Relaxed structures: In4Al3P4As3

One point defect at a time was put into In4Al3P4As3: P-on-Al antisite (next to 4 P); P-on-In antisite (site 4 of 4). The perfect cell has 28 atoms. Its lattice was held, and the atoms relaxed.

In4Al3P4As3 (P1), relaxed in HSE06 (VASP):
28
Lattice="-6.7717 2.0461 -0.0014 0 8.1844 0 1.2287 4.0922 -12.249" pbc="T T T"
P -1.104 8.185 -11.941
P -1.104 12.277 -11.941
In -1.794 6.139 -10.614
In -1.794 10.231 -10.614
As -4.361 6.138 -10.186
As -4.361 10.23 -10.186
In -4.911 8.184 -8.671
In -4.911 12.276 -8.671
As -0.703 6.138 -8.244
As -0.703 10.231 -8.244
In -1.318 4.092 -6.779
In -1.318 8.185 -6.779
P -3.837 4.092 -6.353
P -3.837 8.184 -6.353
Al -4.366 6.138 -5.19
Al -4.366 10.23 -5.19
P 0.073 4.092 -4.625
P 0.073 8.184 -4.625
Al -0.59 2.046 -3.518
Al -0.59 6.138 -3.518
P -2.969 6.138 -3.263
P -2.969 10.23 -3.263
In -3.618 4.092 -1.889
In -3.618 8.184 -1.889
As -6.209 4.092 -1.34
As -6.209 8.184 -1.34
Al -0.016 4.092 -0.075
Al -0.016 8.184 -0.075

In4Al3P4As3 (P1), relaxed in PBEsol (GPAW):
28
Lattice="-6.7608 2.0442 -0.0028 0 8.1768 0 1.2241 4.0884 -12.2265" pbc="T T T"
P -1.11 8.177 -11.92
P -1.11 12.265 -11.92
In -1.795 6.133 -10.597
In -1.795 10.221 -10.597
As -4.354 6.133 -10.159
As -4.354 10.222 -10.159
In -4.9 8.178 -8.649
In -4.9 12.266 -8.649
As -0.702 6.133 -8.232
As -0.702 10.221 -8.232
In -1.318 4.089 -6.771
In -1.318 8.177 -6.771
P -3.828 4.088 -6.342
P -3.828 8.176 -6.342
Al -4.362 6.132 -5.185
Al -4.362 10.221 -5.185
P 0.067 4.088 -4.622
P 0.067 8.176 -4.622
Al -0.593 2.044 -3.516
Al -0.593 6.132 -3.516
P -2.969 6.133 -3.254
P -2.969 10.221 -3.254
In -3.612 4.089 -1.886
In -3.612 8.177 -1.886
As -6.193 4.088 -1.34
As -6.193 8.176 -1.34
Al -0.014 4.088 -0.073
Al -0.014 8.176 -0.073

A neutral P-on-Al antisite (next to 4 P) in In4Al3P4As3 (P1), 28-atom cell, relaxed in HSE06 (VASP):
28
Lattice="-6.7717 2.0461 -0.0014 0 8.1844 0 1.2287 4.0922 -12.249" pbc="T T T"
P -1.099 8.206 -11.989
P -1.136 12.308 -11.91
In -1.823 6.188 -10.61
In -1.751 10.221 -10.597
As -4.319 10.08 -10.254
As -4.383 6.074 -10.143
In -4.776 12.092 -8.71
In -4.943 8.119 -8.615
As -0.568 10.114 -8.274
As -0.737 6.115 -8.229
In -1.203 3.973 -6.834
In -1.364 8.158 -6.758
P -3.65 3.738 -6.509
P -3.909 8.137 -6.212
Al -4.345 10.213 -5.189
P -4.438 6.239 -5.131
P 0.116 4.258 -4.579
P 0.073 8.267 -4.639
Al -0.562 2.117 -3.525
Al -0.666 6.283 -3.53
P -2.947 2.129 -3.265
P -3.125 6.299 -3.29
In -3.651 4.163 -1.924
In -3.676 8.328 -1.841
As -6.219 4.089 -1.352
As -6.284 8.229 -1.336
Al -0.013 4.08 -0.105
Al -0.047 8.209 -0.032

A neutral P-on-Al antisite (next to 4 P) in In4Al3P4As3 (P1), 28-atom cell, relaxed in PBEsol (GPAW):
28
Lattice="-6.7608 2.0442 -0.0028 0 8.1768 0 1.2241 4.0884 -12.2265" pbc="T T T"
P -1.111 8.191 -11.957
P -1.141 12.272 -11.928
In -1.813 6.154 -10.611
In -1.765 10.217 -10.591
As -4.325 10.15 -10.175
As -4.368 6.101 -10.126
In -4.915 8.146 -8.606
In -4.817 12.176 -8.643
As -0.722 6.121 -8.229
As -0.624 10.171 -8.247
In -1.241 4.029 -6.783
In -1.322 8.17 -6.757
P -3.717 3.927 -6.379
P -3.834 8.185 -6.273
P -4.39 6.152 -5.218
Al -4.34 10.213 -5.171
P 0.072 4.169 -4.569
P 0.076 8.221 -4.622
Al -0.576 2.08 -3.505
Al -0.647 6.207 -3.533
P -3.075 6.206 -3.33
P -2.952 2.077 -3.247
In -3.635 4.124 -1.923
In -3.677 8.237 -1.889
As -6.196 4.084 -1.331
As -6.259 8.196 -1.337
Al -0.013 4.081 -0.075
Al -0.037 8.187 -0.041

A neutral P-on-Al antisite (next to 4 P) in In4Al3P4As3 (P1), 28-atom cell, relaxed in r2SCAN (VASP):
28
Lattice="-6.7792 2.0478 0.0001 0 8.1912 0 1.2327 4.0956 -12.2767" pbc="T T T"
P -1.094 8.212 -12.015
P -1.127 12.315 -11.943
In -1.82 6.188 -10.638
In -1.752 10.231 -10.623
As -4.326 10.104 -10.272
As -4.385 6.085 -10.173
In -4.794 12.12 -8.724
In -4.942 8.131 -8.638
As -0.734 6.125 -8.25
As -0.583 10.14 -8.286
In -1.213 3.996 -6.837
In -1.353 8.169 -6.77
P -3.671 3.771 -6.507
P -3.899 8.156 -6.24
P -4.436 6.222 -5.16
Al -4.351 10.222 -5.193
P 0.099 4.245 -4.581
P 0.077 8.266 -4.64
Al -0.567 2.112 -3.527
Al -0.66 6.274 -3.535
P -2.95 2.12 -3.271
P -3.109 6.286 -3.307
In -3.652 4.161 -1.926
In -3.678 8.316 -1.851
As -6.226 4.092 -1.35
As -6.288 8.23 -1.337
Al -0.012 4.084 -0.102
Al -0.042 8.213 -0.037

A neutral P-on-In antisite (site 4 of 4) in In4Al3P4As3 (P1), 28-atom cell, relaxed in HSE06 (VASP):
28
Lattice="-6.7717 2.0461 -0.0014 0 8.1844 0 1.2287 4.0922 -12.249" pbc="T T T"
P -1.184 12.3 -12.196
P -1.118 8.151 -11.907
In -1.933 6.097 -10.701
In -1.823 10.262 -10.712
As -4.473 6.113 -10.177
As -4.366 10.251 -10.159
In -4.933 8.187 -8.673
In -4.915 12.271 -8.584
As -0.748 6.104 -8.327
As -0.729 10.255 -8.295
In -1.299 4.098 -6.772
In -1.303 8.17 -6.838
P -3.82 8.186 -6.36
P -3.804 4.105 -6.237
Al -4.353 6.199 -5.118
Al -4.323 10.19 -5.13
P 0.101 8.168 -4.654
P 0.08 4.11 -4.61
Al -0.507 2.031 -3.518
Al -0.551 6.157 -3.46
P -2.917 6.279 -3.17
P -2.87 10.12 -3.177
P -3.513 8.204 -1.962
In -3.58 4.105 -1.856
As -6.175 4.09 -1.32
As -6.29 8.155 -1.284
Al -0.04 4.101 -0.055
Al -0.06 8.15 -0.13

A neutral P-on-In antisite (site 4 of 4) in In4Al3P4As3 (P1), 28-atom cell, relaxed in PBEsol (GPAW):
28
Lattice="-6.7608 2.0442 -0.0028 0 8.1768 0 1.2241 4.0884 -12.2265" pbc="T T T"
P -1.168 12.275 -12.127
P -1.101 8.162 -11.901
In -1.89 6.1 -10.676
In -1.805 10.249 -10.669
As -4.435 6.109 -10.155
As -4.349 10.244 -10.137
In -4.917 8.18 -8.656
In -4.9 12.262 -8.571
As -0.738 6.106 -8.304
As -0.72 10.243 -8.27
In -1.305 4.097 -6.765
In -1.316 8.165 -6.823
P -3.825 8.175 -6.347
P -3.804 4.097 -6.241
Al -4.357 6.176 -5.119
Al -4.338 10.186 -5.13
P 0.074 8.168 -4.65
P 0.061 4.097 -4.605
Al -0.554 2.027 -3.511
Al -0.572 6.149 -3.485
P -2.939 6.235 -3.166
P -2.924 10.123 -3.165
In -3.579 4.093 -1.866
P -3.553 8.177 -1.921
As -6.165 4.094 -1.33
As -6.198 8.169 -1.324
Al -0.01 4.102 -0.061
Al -0.038 8.162 -0.118

A neutral P-on-In antisite (site 4 of 4) in In4Al3P4As3 (P1), 28-atom cell, relaxed in r2SCAN (VASP):
28
Lattice="-6.7792 2.0478 0.0001 0 8.1912 0 1.2327 4.0956 -12.2767" pbc="T T T"
P -1.17 12.302 -12.204
P -1.103 8.164 -11.941
In -1.914 6.104 -10.72
In -1.813 10.266 -10.721
As -4.464 6.12 -10.205
As -4.365 10.26 -10.189
In -4.932 8.196 -8.692
In -4.917 12.282 -8.609
As -0.744 6.117 -8.339
As -0.726 10.26 -8.305
In -1.3 4.104 -6.786
In -1.31 8.179 -6.841
P -3.833 8.192 -6.366
P -3.812 4.106 -6.257
Al -4.359 6.194 -5.134
Al -4.335 10.203 -5.144
P 0.098 8.18 -4.654
P 0.082 4.109 -4.617
Al -0.527 2.035 -3.522
Al -0.557 6.159 -3.482
P -2.926 6.259 -3.187
P -2.894 10.142 -3.19
P -3.53 8.199 -1.952
In -3.587 4.104 -1.864
As -6.186 4.097 -1.327
As -6.285 8.172 -1.3
Al -0.027 4.104 -0.059
Al -0.05 8.169 -0.126
